Relaxed structures: Hf2N2S

In Hf2N2S, every Hf atom was replaced by Zr or Sn. Each began in the structure of Hf2N2S, and the atoms and the lattice relaxed within its symmetry.

Zr2N2S (Immm), relaxed in PBEsol (VASP):
{"group": "Immm", "cell": {"a": 3.53, "b": 4.125, "c": 11.483}, "sites": [["N", "4i", 0, 0, 0.277], ["S", "2a", 0, 0, 0], ["Zr", "4j", 0, 0.5, 0.3269]]}
